Relaxed structures: CaInF6

The outermost plane of F on both faces of a (001) film of CaInF6 was replaced by Cl or Br. The film has 24 atoms in its cell. They relaxed, at the in-plane lattice that an earlier step gave it.

A (001) film of CaInF6, about 13 Å thick, relaxed in PBEsol (our DFT code):
24
Lattice="6.0922 0 0 0 6.0922 0 0 0 25.7626" pbc="T T F"
F 0 0 6.486
In 0 0 8.545
F 1.479 1.479 8.476
F 4.613 1.479 8.476
F 1.479 4.613 8.476
F 4.613 4.613 8.476
Ca 3.046 3.046 8.68
F 0 0 10.609
F 3.046 3.046 10.818
Ca 0 0 12.881
F 1.578 1.578 12.881
F 4.514 1.578 12.881
In 3.046 3.046 12.881
F 1.578 4.514 12.881
F 4.514 4.514 12.881
F 3.046 3.046 14.945
F 0 0 15.154
Ca 3.046 3.046 17.083
In 0 0 17.217
F 1.479 1.479 17.287
F 4.613 1.479 17.287
F 1.479 4.613 17.287
F 4.613 4.613 17.287
F 0 0 19.277

A (001) film of CaInF6, about 13 Å thick, relaxed in r2SCAN (our DFT code):
24
Lattice="6.0922 0 0 0 6.0922 0 0 0 25.7626" pbc="T T F"
F 0 0 6.488
In 0 0 8.548
F 1.473 1.473 8.478
F 4.619 1.473 8.478
F 1.473 4.619 8.478
F 4.619 4.619 8.478
Ca 3.046 3.046 8.666
F 0 0 10.606
F 3.046 3.046 10.819
Ca 0 0 12.881
F 1.582 1.582 12.881
F 4.51 1.582 12.881
In 3.046 3.046 12.881
F 1.582 4.51 12.881
F 4.51 4.51 12.881
F 3.046 3.046 14.943
F 0 0 15.156
Ca 3.046 3.046 17.097
In 0 0 17.215
F 1.473 1.473 17.285
F 4.619 1.473 17.285
F 1.473 4.619 17.285
F 4.619 4.619 17.285
F 0 0 19.275

A (001) film of CaInF6, about 13 Å thick, relaxed in LDA (CP2K):
24
Lattice="6.0922 0 0 0 6.0922 0 0 0 25.7626" pbc="T T F"
F 0 0 6.566
F 1.479 1.479 8.54
F 4.614 1.479 8.54
F 1.479 4.614 8.54
F 4.614 4.614 8.54
In 0 0 8.61
Ca 3.046 3.046 8.702
F 0 0 10.655
F 3.046 3.046 10.831
Ca 0 0 12.881
F 1.578 1.578 12.881
F 4.514 1.578 12.881
In 3.046 3.046 12.881
F 1.578 4.514 12.881
F 4.514 4.514 12.881
F 3.046 3.046 14.932
F 0 0 15.107
Ca 3.046 3.046 17.061
In 0 0 17.153
F 1.479 1.479 17.223
F 4.614 1.479 17.223
F 1.479 4.614 17.223
F 4.614 4.614 17.223
F 0 0 19.197

A (001) film of CaInF6, about 13 Å thick, with Cl for the outermost F, relaxed in PBEsol (our DFT code):
24
Lattice="6.0922 0 0 0 6.0922 0 0 0 25.794" pbc="T T F"
Cl 0 0 6.045
F 1.469 1.469 8.363
F 4.623 1.469 8.363
F 1.469 4.623 8.363
F 4.623 4.623 8.363
In 0 0 8.609
Ca 3.046 3.046 8.704
F 0 0 10.635
F 3.046 3.046 10.824
Ca 0 0 12.897
F 1.579 1.579 12.897
F 4.513 1.579 12.897
In 3.046 3.046 12.897
F 1.579 4.513 12.897
F 4.513 4.513 12.897
F 3.046 3.046 14.97
F 0 0 15.159
Ca 3.046 3.046 17.09
In 0 0 17.185
F 1.469 1.469 17.431
F 4.623 1.469 17.431
F 1.469 4.623 17.431
F 4.623 4.623 17.431
Cl 0 0 19.749

A (001) film of CaInF6, about 13 Å thick, with Cl for the outermost F, relaxed in r2SCAN (our DFT code):
24
Lattice="6.0922 0 0 0 6.0922 0 0 0 25.794" pbc="T T F"
Cl 0 0 6.005
F 1.462 1.462 8.355
F 4.63 1.462 8.355
F 1.462 4.63 8.355
F 4.63 4.63 8.355
In 0 0 8.61
Ca 3.046 3.046 8.691
F 0 0 10.633
F 3.046 3.046 10.826
Ca 0 0 12.897
F 1.583 1.583 12.897
F 4.509 1.583 12.897
In 3.046 3.046 12.897
F 1.583 4.509 12.897
F 4.509 4.509 12.897
F 3.046 3.046 14.968
F 0 0 15.161
Ca 3.046 3.046 17.103
In 0 0 17.184
F 1.462 1.462 17.439
F 4.63 1.462 17.439
F 1.462 4.63 17.439
F 4.63 4.63 17.439
Cl 0 0 19.79

A (001) film of CaInF6, about 13 Å thick, with Cl for the outermost F, relaxed in LDA (CP2K):
24
Lattice="6.0922 0 0 0 6.0922 0 0 0 25.794" pbc="T T F"
Cl 0 0 6.137
F 1.47 1.47 8.411
F 4.622 1.47 8.411
F 1.47 4.622 8.411
F 4.622 4.622 8.411
In 0 0 8.662
Ca 3.046 3.046 8.727
F 0 0 10.676
F 3.046 3.046 10.839
Ca 0 0 12.897
F 1.579 1.579 12.897
F 4.513 1.579 12.897
In 3.046 3.046 12.897
F 1.579 4.513 12.897
F 4.513 4.513 12.897
F 3.046 3.046 14.956
F 0 0 15.118
In 0 0 17.132
Ca 3.046 3.046 17.067
F 1.47 1.47 17.383
F 4.622 1.47 17.383
F 1.47 4.622 17.383
F 4.622 4.622 17.383
Cl 0 0 19.657

A (001) film of CaInF6, about 13 Å thick, with Br for the outermost F, relaxed in PBEsol (our DFT code):
24
Lattice="6.0922 0 0 0 6.0922 0 0 0 25.794" pbc="T T F"
Br 0 0 5.878
F 1.463 1.463 8.308
F 4.63 1.463 8.308
F 1.463 4.63 8.308
F 4.63 4.63 8.308
In 0 0 8.633
Ca 3.046 3.046 8.704
F 0 0 10.643
F 3.046 3.046 10.816
Ca 0 0 12.897
F 1.58 1.58 12.897
F 4.512 1.58 12.897
In 3.046 3.046 12.897
F 1.58 4.512 12.897
F 4.512 4.512 12.897
F 3.046 3.046 14.978
F 0 0 15.151
Ca 3.046 3.046 17.09
In 0 0 17.161
F 1.463 1.463 17.486
F 4.63 1.463 17.486
F 1.463 4.63 17.486
F 4.63 4.63 17.486
Br 0 0 19.916

A (001) film of CaInF6, about 13 Å thick, with Br for the outermost F, relaxed in r2SCAN (our DFT code):
24
Lattice="6.0922 0 0 0 6.0922 0 0 0 25.794" pbc="T T F"
Br 0 0 5.817
F 1.455 1.455 8.301
F 4.637 1.455 8.301
F 1.455 4.637 8.301
F 4.637 4.637 8.301
In 0 0 8.632
Ca 3.046 3.046 8.692
F 0 0 10.639
F 3.046 3.046 10.82
Ca 0 0 12.897
F 1.584 1.584 12.897
F 4.508 1.584 12.897
In 3.046 3.046 12.897
F 1.584 4.508 12.897
F 4.508 4.508 12.897
F 3.046 3.046 14.974
F 0 0 15.155
Ca 3.046 3.046 17.102
In 0 0 17.162
F 1.455 1.455 17.493
F 4.637 1.455 17.493
F 1.455 4.637 17.493
F 4.637 4.637 17.493
Br 0 0 19.977
